Relaxed structures: Pb4SnSSe4

In Pb4SnSSe4, one S atom in 4 was replaced by P, Cl or As. All runs used one cell of 40 atoms, in which the atoms and the lattice relaxed.

Pb4SnSSe4 (R3m), relaxed in r2SCAN (our DFT code):
{"group": "R3m", "cell": {"a": 4.316, "c": 52.902}, "sites": [["Pb", "3a", 0, 0, 0.2012], ["Pb", "3a", 0, 0, 0.3979], ["Pb", "3a", 0, 0, 0.6029], ["Pb", "3a", 0, 0, 0.7996], ["S", "3a", 0, 0, 0.3017], ["Se", "3a", 0, 0, 0.0989], ["Se", "3a", 0, 0, 0.5006], ["Se", "3a", 0, 0, 0.6971], ["Se", "3a", 0, 0, 0.9023], ["Sn", "3a", 0, 0, 0.9979]]}

Pb4SnSSe4 (R3m), relaxed in LDA (CP2K):
{"group": "R3m", "cell": {"a": 4.202, "c": 51.41}, "sites": [["Pb", "3a", 0, 0, 0.2009], ["Pb", "3a", 0, 0, 0.398], ["Pb", "3a", 0, 0, 0.6024], ["Pb", "3a", 0, 0, 0.7995], ["S", "3a", 0, 0, 0.3016], ["Se", "3a", 0, 0, 0.0993], ["Se", "3a", 0, 0, 0.5008], ["Se", "3a", 0, 0, 0.6975], ["Se", "3a", 0, 0, 0.9023], ["Sn", "3a", 0, 0, 0.9976]]}

P substituting for S in Pb4SnSSe4 (R3m), 1 in 4, relaxed in r2SCAN (our DFT code):
{"group": "R3m", "cell": {"a": 8.592, "c": 52.981}, "sites": [["P", "3a", 0, 0, 0.3021], ["Pb", "3a", 0, 0, 0.2012], ["Pb", "3a", 0, 0, 0.3981], ["Pb", "3a", 0, 0, 0.6031], ["Pb", "3a", 0, 0, 0.7997], ["Pb", "9b", 0.0011, 0.5006, 0.7996], ["Pb", "9b", 0.0045, 0.5022, 0.3974], ["Pb", "9b", 0.1672, 0.3344, 0.5349], ["Pb", "9b", 0.169, 0.338, 0.9369], ["S", "9b", 0.1684, 0.3368, 0.6349], ["Se", "3a", 0, 0, 0.0993], ["Se", "3a", 0, 0, 0.5002], ["Se", "3a", 0, 0, 0.6985], ["Se", "3a", 0, 0, 0.9013], ["Se", "9b", 0.167, 0.3339, 0.8339], ["Se", "9b", 0.1671, 0.3341, 0.4322], ["Se", "9b", 0.1673, 0.3347, 0.2357], ["Se", "9b", 0.1676, 0.3353, 0.0302], ["Sn", "3a", 0, 0, 0.9973], ["Sn", "9b", 0.0135, 0.5067, 0.9973]]}

P substituting for S in Pb4SnSSe4 (R3m), 1 in 4, relaxed in PBEsol (our DFT code):
{"group": "R3m", "cell": {"a": 8.483, "c": 52.39}, "sites": [["P", "3a", 0, 0, 0.6981], ["Pb", "3a", 0, 0, 0.2002], ["Pb", "3a", 0, 0, 0.3967], ["Pb", "3a", 0, 0, 0.602], ["Pb", "3a", 0, 0, 0.7985], ["Pb", "9b", 0.0017, 0.5008, 0.7983], ["Pb", "9b", 0.0053, 0.5026, 0.3963], ["Pb", "9b", 0.167, 0.334, 0.5338], ["Pb", "9b", 0.1683, 0.3367, 0.936], ["S", "9b", 0.1667, 0.3334, 0.0316], ["Se", "3a", 0, 0, 0.0984], ["Se", "3a", 0, 0, 0.3023], ["Se", "3a", 0, 0, 0.4996], ["Se", "3a", 0, 0, 0.901], ["Se", "9b", 0.0002, 0.5001, 0.4994], ["Se", "9b", 0.0005, 0.5002, 0.0977], ["Se", "9b", 0.1668, 0.3336, 0.2345], ["Se", "9b", 0.1669, 0.3337, 0.6365], ["Sn", "3a", 0, 0, 0.0022], ["Sn", "9b", 0.1713, 0.3425, 0.3363]]}

P substituting for S in Pb4SnSSe4 (R3m), 1 in 4, relaxed in HSE06 (our DFT code):
{"group": "R3m", "cell": {"a": 8.585, "c": 52.911}, "sites": [["P", "3a", 0, 0, 0.698], ["Pb", "3a", 0, 0, 0.2002], ["Pb", "3a", 0, 0, 0.3968], ["Pb", "3a", 0, 0, 0.6019], ["Pb", "3a", 0, 0, 0.7986], ["Pb", "9b", 0.001, 0.5005, 0.7984], ["Pb", "9b", 0.0046, 0.5023, 0.3964], ["Pb", "9b", 0.1673, 0.3347, 0.5337], ["Pb", "9b", 0.1691, 0.3382, 0.9358], ["S", "9b", 0.0037, 0.5018, 0.6986], ["Se", "3a", 0, 0, 0.0988], ["Se", "3a", 0, 0, 0.3015], ["Se", "3a", 0, 0, 0.4997], ["Se", "3a", 0, 0, 0.9007], ["Se", "9b", 0.0008, 0.5004, 0.4995], ["Se", "9b", 0.0011, 0.5006, 0.9012], ["Se", "9b", 0.0015, 0.5008, 0.0977], ["Se", "9b", 0.0025, 0.5013, 0.3032], ["Sn", "3a", 0, 0, 0.0028], ["Sn", "9b", 0.1736, 0.3472, 0.336]]}

P substituting for S in Pb4SnSSe4 (R3m), 1 in 4, relaxed in LDA (CP2K):
{"group": "R3m", "cell": {"a": 8.359, "c": 51.623}, "sites": [["P", "3a", 0, 0, 0.3015], ["Pb", "3a", 0, 0, 0.2012], ["Pb", "3a", 0, 0, 0.3983], ["Pb", "3a", 0, 0, 0.6027], ["Pb", "3a", 0, 0, 0.7998], ["Pb", "9b", 0.0005, 0.5002, 0.7996], ["Pb", "9b", 0.0034, 0.5017, 0.3977], ["Pb", "9b", 0.1677, 0.3354, 0.5348], ["Pb", "9b", 0.1696, 0.3392, 0.9366], ["S", "9b", 0.0001, 0.5001, 0.3014], ["Se", "3a", 0, 0, 0.0993], ["Se", "3a", 0, 0, 0.5004], ["Se", "3a", 0, 0, 0.6981], ["Se", "3a", 0, 0, 0.9014], ["Se", "9b", 0.0003, 0.5002, 0.0991], ["Se", "9b", 0.0006, 0.5003, 0.6973], ["Se", "9b", 0.1668, 0.3335, 0.8339], ["Se", "9b", 0.1669, 0.3339, 0.2354], ["Sn", "3a", 0, 0, 0.9979], ["Sn", "9b", 0.0087, 0.5044, 0.9971]]}

Cl substituting for S in Pb4SnSSe4 (R3m), 1 in 4, relaxed in r2SCAN (our DFT code):
{"group": "R3m", "cell": {"a": 8.705, "c": 52.817}, "sites": [["Cl", "3a", 0, 0, 0.2989], ["Pb", "3a", 0, 0, 0.2008], ["Pb", "3a", 0, 0, 0.3981], ["Pb", "3a", 0, 0, 0.6021], ["Pb", "3a", 0, 0, 0.7992], ["Pb", "9b", 0.001, 0.5005, 0.1998], ["Pb", "9b", 0.0071, 0.5036, 0.6009], ["Pb", "9b", 0.1682, 0.3364, 0.1325], ["Pb", "9b", 0.1717, 0.3434, 0.7319], ["S", "9b", 0.0218, 0.5109, 0.3025], ["Se", "3a", 0, 0, 0.0997], ["Se", "3a", 0, 0, 0.5014], ["Se", "3a", 0, 0, 0.6966], ["Se", "3a", 0, 0, 0.9028], ["Se", "9b", 0.0041, 0.502, 0.5009], ["Se", "9b", 0.0057, 0.5029, 0.0995], ["Se", "9b", 0.008, 0.504, 0.9026], ["Se", "9b", 0.0123, 0.5062, 0.6982], ["Sn", "3a", 0, 0, 0.0013], ["Sn", "9b", 0.1801, 0.3601, 0.331]]}

Cl substituting for S in Pb4SnSSe4 (R3m), 1 in 4, relaxed in PBEsol (our DFT code):
{"group": "R3m", "cell": {"a": 8.569, "c": 52.19}, "sites": [["Cl", "3a", 0, 0, 0.3004], ["Pb", "3a", 0, 0, 0.2013], ["Pb", "3a", 0, 0, 0.3978], ["Pb", "3a", 0, 0, 0.6029], ["Pb", "3a", 0, 0, 0.7995], ["Pb", "9b", 0.0037, 0.5019, 0.2006], ["Pb", "9b", 0.0109, 0.5055, 0.6018], ["Pb", "9b", 0.1672, 0.3343, 0.1331], ["Pb", "9b", 0.1699, 0.3398, 0.7321], ["S", "9b", 0.0027, 0.5014, 0.3018], ["Se", "3a", 0, 0, 0.099], ["Se", "3a", 0, 0, 0.5006], ["Se", "3a", 0, 0, 0.6967], ["Se", "3a", 0, 0, 0.9023], ["Se", "9b", 0.0004, 0.5002, 0.5005], ["Se", "9b", 0.0006, 0.5003, 0.0988], ["Se", "9b", 0.001, 0.5005, 0.9024], ["Se", "9b", 0.0013, 0.5007, 0.6969], ["Sn", "3a", 0, 0, 0.9983], ["Sn", "9b", 0.1745, 0.3491, 0.3322]]}

Cl substituting for S in Pb4SnSSe4 (R3m), 1 in 4, relaxed in HSE06 (our DFT code):
{"group": "R3m", "cell": {"a": 8.72, "c": 52.742}, "sites": [["Cl", "3a", 0, 0, 0.2989], ["Pb", "3a", 0, 0, 0.2007], ["Pb", "3a", 0, 0, 0.3986], ["Pb", "3a", 0, 0, 0.6022], ["Pb", "3a", 0, 0, 0.7992], ["Pb", "9b", 0.0052, 0.5026, 0.6004], ["Pb", "9b", 0.1667, 0.3334, 0.5329], ["Pb", "9b", 0.1687, 0.3374, 0.1324], ["Pb", "9b", 0.1724, 0.3449, 0.7318], ["S", "9b", 0.0256, 0.5128, 0.3025], ["Se", "3a", 0, 0, 0.1], ["Se", "3a", 0, 0, 0.5015], ["Se", "3a", 0, 0, 0.697], ["Se", "3a", 0, 0, 0.9027], ["Se", "9b", 0.0054, 0.5027, 0.5009], ["Se", "9b", 0.0072, 0.5036, 0.0996], ["Se", "9b", 0.0097, 0.5048, 0.9025], ["Se", "9b", 0.0143, 0.5072, 0.6985], ["Sn", "3a", 0, 0, 0.002], ["Sn", "9b", 0.1815, 0.3631, 0.3309]]}

Cl substituting for S in Pb4SnSSe4 (R3m), 1 in 4, relaxed in LDA (CP2K):
{"group": "R3m", "cell": {"a": 8.442, "c": 51.471}, "sites": [["Cl", "3a", 0, 0, 0.3003], ["Pb", "3a", 0, 0, 0.2012], ["Pb", "3a", 0, 0, 0.3981], ["Pb", "3a", 0, 0, 0.6026], ["Pb", "3a", 0, 0, 0.7996], ["Pb", "9b", 0.0038, 0.5019, 0.2004], ["Pb", "9b", 0.0107, 0.5054, 0.6014], ["Pb", "9b", 0.1671, 0.3342, 0.1331], ["Pb", "9b", 0.1697, 0.3394, 0.7324], ["S", "9b", 0.0016, 0.5008, 0.3015], ["Se", "3a", 0, 0, 0.0992], ["Se", "3a", 0, 0, 0.5006], ["Se", "3a", 0, 0, 0.697], ["Se", "3a", 0, 0, 0.9022], ["Se", "9b", 0.0002, 0.5001, 0.5006], ["Se", "9b", 0.0004, 0.5002, 0.0991], ["Se", "9b", 0.0005, 0.5002, 0.9021], ["Se", "9b", 0.0009, 0.5004, 0.6974], ["Sn", "3a", 0, 0, 0.9981], ["Sn", "9b", 0.1737, 0.3474, 0.3323]]}

As substituting for S in Pb4SnSSe4 (R3m), 1 in 4, relaxed in r2SCAN (our DFT code):
{"group": "R3m", "cell": {"a": 8.602, "c": 53.063}, "sites": [["As", "3a", 0, 0, 0.6983], ["Pb", "3a", 0, 0, 0.2001], ["Pb", "3a", 0, 0, 0.3969], ["Pb", "3a", 0, 0, 0.6016], ["Pb", "3a", 0, 0, 0.7986], ["Pb", "9b", 0.0006, 0.5003, 0.7986], ["Pb", "9b", 0.0013, 0.5007, 0.3968], ["Pb", "9b", 0.1671, 0.3341, 0.5337], ["Pb", "9b", 0.1678, 0.3357, 0.9356], ["S", "9b", 0.1678, 0.3355, 0.0317], ["Se", "3a", 0, 0, 0.0993], ["Se", "3a", 0, 0, 0.3013], ["Se", "3a", 0, 0, 0.4999], ["Se", "3a", 0, 0, 0.9007], ["Se", "9b", 0, 0.5, 0.4996], ["Se", "9b", 0.0001, 0.5001, 0.098], ["Se", "9b", 0.1671, 0.3342, 0.2345], ["Se", "9b", 0.1676, 0.3351, 0.6363], ["Sn", "3a", 0, 0, 0.0014], ["Sn", "9b", 0.1687, 0.3374, 0.3358]]}

As substituting for S in Pb4SnSSe4 (R3m), 1 in 4, relaxed in PBEsol (our DFT code):
{"group": "R3m", "cell": {"a": 8.496, "c": 52.431}, "sites": [["As", "3a", 0, 0, 0.6983], ["Pb", "3a", 0, 0, 0.2003], ["Pb", "3a", 0, 0, 0.3969], ["Pb", "3a", 0, 0, 0.6021], ["Pb", "3a", 0, 0, 0.7986], ["Pb", "9b", 0.0007, 0.5004, 0.7986], ["Pb", "9b", 0.0009, 0.5005, 0.3968], ["Pb", "9b", 0.1668, 0.3337, 0.5338], ["Pb", "9b", 0.1674, 0.3348, 0.9356], ["S", "9b", 0.1671, 0.3341, 0.0315], ["Se", "3a", 0, 0, 0.099], ["Se", "3a", 0, 0, 0.3018], ["Se", "3a", 0, 0, 0.4998], ["Se", "3a", 0, 0, 0.9009], ["Se", "9b", 0.0006, 0.5003, 0.4996], ["Se", "9b", 0.0011, 0.5005, 0.0978], ["Se", "9b", 0.1669, 0.3339, 0.2344], ["Se", "9b", 0.1673, 0.3346, 0.6363], ["Sn", "3a", 0, 0, 0.0019], ["Sn", "9b", 0.1678, 0.3356, 0.3358]]}

As substituting for S in Pb4SnSSe4 (R3m), 1 in 4, relaxed in HSE06 (our DFT code):
{"group": "R3m", "cell": {"a": 8.592, "c": 53.034}, "sites": [["As", "3a", 0, 0, 0.3017], ["Pb", "3a", 0, 0, 0.2014], ["Pb", "3a", 0, 0, 0.3983], ["Pb", "3a", 0, 0, 0.603], ["Pb", "3a", 0, 0, 0.7998], ["Pb", "9b", 0.0005, 0.5002, 0.7996], ["Pb", "9b", 0.0018, 0.5009, 0.3977], ["Pb", "9b", 0.1671, 0.3343, 0.5347], ["Pb", "9b", 0.1677, 0.3354, 0.9364], ["S", "9b", 0.0036, 0.5018, 0.3017], ["Se", "3a", 0, 0, 0.0995], ["Se", "3a", 0, 0, 0.5003], ["Se", "3a", 0, 0, 0.6989], ["Se", "3a", 0, 0, 0.9008], ["Se", "9b", 0.0001, 0.5, 0.5004], ["Se", "9b", 0.0003, 0.5002, 0.9021], ["Se", "9b", 0.0009, 0.5004, 0.0989], ["Se", "9b", 0.0019, 0.501, 0.6971], ["Sn", "3a", 0, 0, 0.9987], ["Sn", "9b", 0.0025, 0.5012, 0.9974]]}

As substituting for S in Pb4SnSSe4 (R3m), 1 in 4, relaxed in LDA (CP2K):
{"group": "R3m", "cell": {"a": 8.374, "c": 51.673}, "sites": [["As", "3a", 0, 0, 0.3013], ["Pb", "3a", 0, 0, 0.2012], ["Pb", "3a", 0, 0, 0.3983], ["Pb", "3a", 0, 0, 0.6026], ["Pb", "3a", 0, 0, 0.7998], ["Pb", "9b", 0.0003, 0.5001, 0.7996], ["Pb", "9b", 0.0018, 0.5009, 0.398], ["Pb", "9b", 0.1673, 0.3346, 0.5345], ["Pb", "9b", 0.1676, 0.3353, 0.9362], ["S", "9b", 0.0005, 0.5003, 0.3015], ["Se", "3a", 0, 0, 0.0993], ["Se", "3a", 0, 0, 0.5002], ["Se", "3a", 0, 0, 0.6986], ["Se", "3a", 0, 0, 0.9007], ["Se", "9b", 0.0006, 0.5003, 0.0992], ["Se", "9b", 0.0014, 0.5007, 0.6976], ["Se", "9b", 0.167, 0.334, 0.8338], ["Se", "9b", 0.1673, 0.3346, 0.2352], ["Sn", "3a", 0, 0, 0.9981], ["Sn", "9b", 0.003, 0.5015, 0.9976]]}
